Sn2MnSe3S3 (Cm)

Sn2MnSe3S3 was modelled from Ti2MnSe6 (C2/m) by replacing 50% of the Se by S in an ordered pattern, then replacing Ti by Sn.

Structure relaxed by rVV10 in our DFT code.

Computing times, on virtual CPUs of a shared AMD EPYC server
Method | k-points | One run
rVV10 (our DFT code) | 9×9×4 | 2.5 min on 2 CPUs
r2SCAN+rVV10 (VASP) | 9×9×4 | not given
HISS (our DFT code) | 5×5×2 | 3.3 min on 4 CPUs
HSE06 (our DFT code) | 9×9×4 | 6.9 min on 16 CPUs
PBEsol+DMFT (w2dynamics) | 10×10×4 | not given
One run is the wall time to compute the 9-atom cell from scratch, at fixed geometry with those k-points, plus any analysis of its bands, orbitals and charges, which differs between methods. DMFT's k-points and times are for primitive cells, which can have fewer atoms, and one run covers its bands and all the iterations of its loop.

The formation energy's elemental references include antiferromagnetic fcc Mn and the S8 molecule. Bulk Sn2MnSe3S3 was computed with parallel spins. At its relaxed geometry under rVV10, the lower of two antiparallel starts ends within 15 meV per magnetic atom, so the true order is left open. The geometry comes from the rVV10 functional, which tends to make lattice constants too large, by up to about 3%.

The crystal is monoclinic (Cm). Its primitive cell in POSCAR format:
Sn2MnSe3S3
1.0
0 -3.7263 0
-6.6681 1.8631 -0.6498
2.7884 0 -8.2982
Sn Mn Se S
2 1 3 3
Direct
0.6661 0.3322 0.3303
0.3353 0.6707 0.6646
0.0033 0.0065 0.0021
0.9879 0.9758 0.7066
0.0149 0.0298 0.2959
0.3701 0.7401 0.9846
0.6954 0.3907 0.6394
0.3059 0.6117 0.3539
0.6212 0.2424 0.0224

Mn has 2 S at 2.42 and 4 Se at 2.54 to 2.56 Å.

At 0 K, rVV10 finds no imaginary vibration at the zone centre.

Property | rVV10
Formation energy (eV/atom) | −0.415
Spin moment per atom (μB) | 0.32
Volume per atom (Å³) | 23.66
Bulk modulus (GPa) | 35
Shear modulus (GPa) | 17
Highest TO phonon at Γ (cm⁻¹) | 287

It has no band gap in rVV10. It has none in HSE06 either. r2SCAN-L in the program VASP has no result, as it failed a test of convergence. Dynamical mean-field theory (PBEsol+DMFT in w2dynamics; U = 6 eV and J = 0.76 eV on Mn d; a static U of 3 eV on S p and 3 eV on Se p) describes the paramagnet at 600 K. Such results depend on U and J, and a gap is typically 0.6 eV off. The paramagnet is an insulator, whose states are 4% Mn d just below the gap and 32% just above. It has a gap of about 0.4 eV and unscreened d moments of up to 3.5 μB.